Relaxed structures: BiTaTe4

In BiTaTe4, every Ta atom was replaced by V, Nb or Sb. Each began in the structure of BiTaTe4, and the atoms and the lattice relaxed within its symmetry.

BiTaTe4 (P-6m2), unstable to distortion according to a learned potential, relaxed in PBE+D3(BJ) (GPAW):
{"group": "P-6m2", "cell": {"a": 3.676, "c": 14.406}, "sites": [["Bi", "1d", "1/3", "2/3", 0.5], ["Ta", "1a", 0, 0, 0], ["Te", "2g", 0, 0, 0.34], ["Te", "2h", "1/3", "2/3", 0.1264]]}

BiVTe4 (P-6m2), spin-polarized, unstable to distortion according to a learned potential, relaxed in PBE+D3(BJ) (GPAW):
{"group": "P-6m2", "cell": {"a": 3.626, "c": 14.234}, "sites": [["Bi", "1d", "1/3", "2/3", 0.5], ["Te", "2g", 0, 0, 0.3352], ["Te", "2h", "1/3", "2/3", 0.1201], ["V", "1a", 0, 0, 0]]}

BiNbTe4 (P-6m2), unstable to distortion according to a learned potential, relaxed in PBE+D3(BJ) (GPAW):
{"group": "P-6m2", "cell": {"a": 3.66, "c": 14.367}, "sites": [["Bi", "1d", "1/3", "2/3", 0.5], ["Nb", "1a", 0, 0, 0], ["Te", "2g", 0, 0, 0.3379], ["Te", "2h", "1/3", "2/3", 0.1269]]}

BiVTe4 (P-6m2), held on the lattice of BiTaTe4, spin-polarized, relaxed in PBE+D3(BJ) (GPAW):
{"group": "P-6m2", "cell": {"a": 3.677, "c": 14.406}, "sites": [["Bi", "1d", "1/3", "2/3", 0.5], ["Te", "2g", 0, 0, 0.3392], ["Te", "2h", "1/3", "2/3", 0.1184], ["V", "1a", 0, 0, 0]]}
